Relaxed structures: Ti2AgB2

In Ti2AgB2, every Ag atom was replaced by Mn, Ni or Pd. Each began in the structure of Ti2AgB2, and the atoms and the lattice relaxed within its symmetry.

Ti2MnB2 (Cmmm), relaxed in PBEsol:
{"group": "Cmmm", "cell": {"a": 3.008, "b": 10.949, "c": 3.103}, "sites": [["B", "4j", 0, 0.2933, 0.5], ["Mn", "2c", 0, 0.5, 0.5], ["Ti", "4i", 0, 0.1315, 0]]}

Ti2MnB2 (Cmmm), relaxed in HSE06:
{"group": "Cmmm", "cell": {"a": 3.011, "b": 11.043, "c": 3.104}, "sites": [["B", "4j", 0, 0.2917, 0.5], ["Mn", "2c", 0, 0.5, 0.5], ["Ti", "4i", 0, 0.1292, 0]]}

Ti2NiB2 (Cmmm), relaxed in PBEsol:
{"group": "Cmmm", "cell": {"a": 2.986, "b": 10.633, "c": 3.24}, "sites": [["B", "4j", 0, 0.2946, 0.5], ["Ni", "2c", 0, 0.5, 0.5], ["Ti", "4i", 0, 0.1368, 0]]}

Ti2NiB2 (Cmmm), relaxed in HSE06:
{"group": "Cmmm", "cell": {"a": 2.979, "b": 10.683, "c": 3.26}, "sites": [["B", "4j", 0, 0.2944, 0.5], ["Ni", "2c", 0, 0.5, 0.5], ["Ti", "4i", 0, 0.1379, 0]]}

Ti2PdB2 (Cmmm), relaxed in PBEsol:
{"group": "Cmmm", "cell": {"a": 3.015, "b": 11.18, "c": 3.293}, "sites": [["B", "4j", 0, 0.2913, 0.5], ["Pd", "2c", 0, 0.5, 0.5], ["Ti", "4i", 0, 0.1442, 0]]}

Ti2PdB2 (Cmmm), relaxed in HSE06:
{"group": "Cmmm", "cell": {"a": 3.025, "b": 11.277, "c": 3.285}, "sites": [["B", "4j", 0, 0.2913, 0.5], ["Pd", "2c", 0, 0.5, 0.5], ["Ti", "4i", 0, 0.1452, 0]]}
